Relaxed structures: C4Cl3CoO4Ge

In C4Cl3CoO4Ge, every Ge atom was replaced by Si or Pb. Each began in the structure of C4Cl3CoO4Ge, and the atoms and the lattice relaxed within its symmetry.

C4Cl3CoO4Ge (R3), relaxed in rev-vdW-DF2 (CP2K):
{"group": "R3", "cell": {"a": 9.881, "c": 8.932}, "sites": [["C", "3a", 0, 0, 0.4644], ["C", "9b", 0.0447, 0.1995, 0.2476], ["Cl", "9b", 0.1358, 0.6778, 0.5671], ["Co", "3a", 0, 0, 0.2639], ["Ge", "3a", 0, 0, 0.9996], ["O", "3a", 0, 0, 0.5931], ["O", "9b", 0.0052, 0.4131, 0.9046]]}

C4Cl3CoO4Si (R3), relaxed in rev-vdW-DF2 (CP2K):
{"group": "R3", "cell": {"a": 9.848, "c": 8.841}, "sites": [["C", "3a", 0, 0, 0.465], ["C", "9b", 0.0444, 0.1988, 0.2422], ["Cl", "9b", 0.1483, 0.6845, 0.5786], ["Co", "3a", 0, 0, 0.2613], ["O", "3a", 0, 0, 0.5951], ["O", "9b", 0.0052, 0.4134, 0.8977], ["Si", "3a", 0, 0, 0.0021]]}

C4Cl3CoO4Pb (R3), relaxed in rev-vdW-DF2 (CP2K):
{"group": "R3", "cell": {"a": 9.952, "c": 9.278}, "sites": [["C", "3a", 0, 0, 0.4659], ["C", "9b", 0.0451, 0.1997, 0.2609], ["Cl", "9b", 0.0019, 0.7763, 0.871], ["Co", "3a", 0, 0, 0.2746], ["O", "3a", 0, 0, 0.5897], ["O", "9b", 0.0062, 0.4132, 0.9211], ["Pb", "3a", 0, 0, 0.9901]]}

C4Cl3CoO4Pb (R3), held on the lattice of C4Cl3CoO4Ge, relaxed in HSE06+D3 (VASP):
{"group": "R3", "cell": {"a": 10.058, "c": 9.076}, "sites": [["C", "3a", 0, 0, 0.4669], ["C", "9b", 0.0466, 0.1973, 0.2603], ["Cl", "9b", 0.0045, 0.7856, 0.8717], ["Co", "3a", 0, 0, 0.2726], ["O", "3a", 0, 0, 0.5916], ["O", "9b", 0.0113, 0.4204, 0.9202], ["Pb", "3a", 0, 0, 0.9911]]}

C4Cl3CoO4Pb (R3), held on the lattice of C4Cl3CoO4Ge, relaxed in rVV10 (our DFT code):
{"group": "R3", "cell": {"a": 9.818, "c": 8.891}, "sites": [["C", "3a", 0, 0, 0.4778], ["C", "9b", 0.0442, 0.2029, 0.2622], ["Cl", "9b", 0.0056, 0.7742, 0.8618], ["Co", "3a", 0, 0, 0.2776], ["O", "3a", 0, 0, 0.6062], ["O", "9b", 0.0025, 0.4073, 0.9207], ["Pb", "3a", 0, 0, 0.9834]]}

C4Cl3CoO4Pb (R3), held on the lattice of C4Cl3CoO4Ge, relaxed in r2SCAN+D3(BJ) (our DFT code):
{"group": "R3", "cell": {"a": 9.833, "c": 8.884}, "sites": [["C", "3a", 0, 0, 0.4734], ["C", "9b", 0.0468, 0.2005, 0.2611], ["Cl", "9b", 0.0074, 0.7803, 0.8669], ["Co", "3a", 0, 0, 0.2758], ["O", "3a", 0, 0, 0.6008], ["O", "9b", 0.0056, 0.4149, 0.9192], ["Pb", "3a", 0, 0, 0.9877]]}

C4Cl3CoO4Pb (R3), held on the lattice of C4Cl3CoO4Ge, relaxed in rev-vdW-DF2 (CP2K):
{"group": "R3", "cell": {"a": 9.897, "c": 8.93}, "sites": [["C", "3a", 0, 0, 0.4744], ["C", "9b", 0.045, 0.2004, 0.2618], ["Cl", "9b", 0.0068, 0.7764, 0.864], ["Co", "3a", 0, 0, 0.2765], ["O", "3a", 0, 0, 0.603], ["O", "9b", 0.0049, 0.4117, 0.9212], ["Pb", "3a", 0, 0, 0.9838]]}
